Relaxed structures: Ru

One point defect at a time was put into pure Ru: Ru vacancy; B interstitial. The perfect cell has 36 atoms. Its lattice was held, and the atoms relaxed.

A neutral Ru vacancy in Ru (P63/mmc), 36-atom cell, relaxed in PBEsol (VASP):
{"group": "P-6m2", "cell": {"a": 8.069, "c": 8.501}, "sites": [["Ru", "1b", 0, 0, 0.5], ["Ru", "1c", "1/3", "2/3", 0], ["Ru", "1d", "1/3", "2/3", 0.5], ["Ru", "1e", "2/3", "1/3", 0], ["Ru", "1f", "2/3", "1/3", 0.5], ["Ru", "6l", 0.0001, 0.335, 0], ["Ru", "6m", 0.0011, 0.3332, 0.5], ["Ru", "6n", 0.1094, 0.2189, 0.2492], ["Ru", "6n", 0.1112, 0.5556, 0.2499], ["Ru", "6n", 0.4437, 0.2218, 0.2508]]}

A neutral B interstitial in Ru (P63/mmc), 36-atom cell, relaxed in PBEsol (VASP):
{"group": "P-3m1", "cell": {"a": 8.069, "c": 8.501}, "sites": [["B", "1a", 0, 0, 0], ["Ru", "6i", 0.1109, 0.5554, 0.6251], ["Ru", "6i", 0.1119, 0.2237, 0.6235], ["Ru", "6i", 0.1122, 0.5561, 0.1247], ["Ru", "6i", 0.1183, 0.2366, 0.1328], ["Ru", "6i", 0.2235, 0.447, 0.8737], ["Ru", "6i", 0.2235, 0.4471, 0.3792]]}
